Computed properties of La2Ce4CoSn2 (Amm2)

This crystal was built from La6CoSn2 (P-62m) by replacing 66.7% of the La by Ce in an ordered pattern.

How was it computed?
Our DFT code relaxed the cell in PBEsol, with our DFT code's soft PAW datasets, plane waves to 420 eV, Gaussian smearing of 0.1 eV. A copy was also relaxed with the machine-learned potential PET-OMat-S.

Computing times, on virtual CPUs of a shared AMD EPYC server
Method | k-points | One run
PBEsol (our DFT code) | 4×4×7 | 71 s on 6 CPUs
PET-OMat-S | n/a | under 1 s on 1 CPU
One run is the wall time to compute the 9-atom cell from scratch, at fixed geometry with those k-points, plus any analysis of its bands, orbitals and charges, which differs between methods.

The cell's proportions changed by 27% as it relaxed. The density of states is a broadened average over interpolated bands, and can be 20% or more from the value at the Fermi level itself. Bulk La2Ce4CoSn2 was computed with parallel spins. At its relaxed geometry under PBEsol, the lower of two antiparallel starts ends within 15 meV per magnetic atom, so the true order is left open.

What does the calculation predict?
Property | PBEsol | PET-OMat-S
Formation energy (eV/atom) | −0.323 | −0.349
Spin moment per atom (μB) | 0.26 | n/a
Volume per atom (Å³) | 26.14 | 28.42
Density of states within 0.4 eV of E_F (states/eV per atom) | 3.22 | n/a

It has no band gap in PBEsol, and the states at the Fermi level are mainly Ce f. With 6×6×9 k-points in place of 4×4×7, PBEsol gives a spin moment per atom of 0.29 μB. Local-orbital PBEsol in the program CP2K has no result, as it didn't converge within the allowed steps. r2SCAN in the program GPAW has no result, as it didn't converge within the allowed steps.

What is known of its stability?
At 0 K, PBEsol finds a vibration that is very soft or unstable.

Where are the atoms?
The crystal is orthorhombic (Amm2). Its primitive cell in JSON:
{"lattice_angstrom": [[-4.3436, 7.5234, 0.0], [-4.4059, -7.5594, 0.0], [0.0, 0.0, 3.5657]], "species": ["Co", "Sn", "Sn", "Ce", "Ce", "Ce", "Ce", "La", "La"], "fractional": [[0.9578, 0.0, 0.0], [0.3299, 0.6576, 0.5], [0.6722, 0.3424, 0.5], [0.4312, 0.0, 0.0], [0.6126, 0.6147, 0.0], [0.9979, 0.3853, 0.0], [0.7538, 0.0, 0.5], [0.2416, 0.2384, 0.5], [0.0031, 0.7616, 0.5]]}